Crystal record: SrCa2MgO4 (Cmmm)

SrCa2MgO4 was built from Ca3MgO4 (Cmmm) by replacing 33.3% of the Ca by Sr in an ordered pattern.

Our DFT code relaxed the cell in r2SCAN, with our DFT code's soft PAW datasets, plane waves to 500 eV, Gaussian smearing of 0.02 eV. That geometry also served for the hybrid HSE06 (our DFT code). A copy was also relaxed with PBEsol (our DFT code).

Computing times, on virtual CPUs of a shared AMD EPYC server
Method | k-points | One run
r2SCAN (our DFT code) | 5×5×8 | 32 s on 1 CPU
PBEsol (our DFT code) | 5×5×8 | 22 s on 1 CPU
r2SCAN (our DFT code, second run) | 5×5×8 | 24 s on 1 CPU
HSE06 (our DFT code) | 3×3×5 | 30 s on 1 CPU
DD-r2SCANH (our DFT code) | 3×3×5 | 50 s on 1 CPU
RPA@r2SCAN (VASP) | n/a | not given
HSE06+BSE (VASP) | 4×4×7 | not given
One run is the wall time to compute the 8-atom cell from scratch, at fixed geometry with those k-points, plus any analysis of its bands, orbitals and charges, which differs between methods. One run of DD-r2SCANH (our DFT code) leaves out the run for its permittivity. The time of a method with +BSE in its name includes its semilocal bands and screening, but not the run whose gap it borrows. The RPA's time for a cell covers about twenty starts of its program, on the primitive cell and several k-meshes, which count as one run.

Property | r2SCAN | HSE06 | PBEsol
Band gap (eV) | 4.03 | 5.10 | 3.45
Formation energy (eV/atom) | −2.983 | n/a | −2.819
Volume per atom (Å³) | 13.43 | n/a | 13.26
Mean static permittivity | 16.4 | n/a | 17.3
Bulk modulus (GPa) | n/a | n/a | 114
Harmonic-mean electron mass (m_e) | 0.610 | n/a | 0.591

In r2SCAN the gap is indirect; the valence edge is mainly O p; the conduction edge is mainly Ca d and Sr d. The hybrid DD-r2SCANH in our DFT code disagrees on the band gap, giving 6.49 eV. HLE16 in the program VASP disagrees on the harmonic-mean electron mass, giving 0.766 m_e. Excitons were added by the Bethe-Salpeter equation (HSE06+BSE, in VASP), on PBEsol bands moved rigidly to the gap of HSE06. The equation's k-mesh and limited bands can put its refractive index 5% off, or 10% near the absorption edge. HSE06's gap is often 1 to 3 eV too narrow in a wide-gap crystal, and about 1 eV in a thin film, which puts the excitons too low by as much, and an index up to 15% too high. In HSE06+BSE, the mean refractive index at 589 nm is 2.04.

At 0 K, r2SCAN finds no imaginary vibration at the zone centre. The RPA's numerical error is about 5 meV per atom in a crystal with a clear gap and 15 in one without, or at times three times that, so it doesn't resolve smaller differences. In RPA@r2SCAN (VASP), at the r2SCAN geometry, this crystal's formation energy from the elements is −3.030 eV/atom.

The crystal is orthorhombic (Cmmm). Its primitive cell in fractional coordinates:
a, b, c = 5.827, 5.827, 3.355 Å; α, β, γ = 90°, 90°, 109.38°
O 0.2746 0.2746 0.5
O 0.7254 0.7254 0.5
O 0.7376 0.2624 0
O 0.2624 0.7376 0
Mg 0.5 0.5 0
Sr 0 0 0
Ca 0 0.5 0.5
Ca 0.5 0 0.5

Sr has 6 O at 2.50 Å; Ca has 6 O at 2.38 Å; Mg has 6 O at 2.26 Å.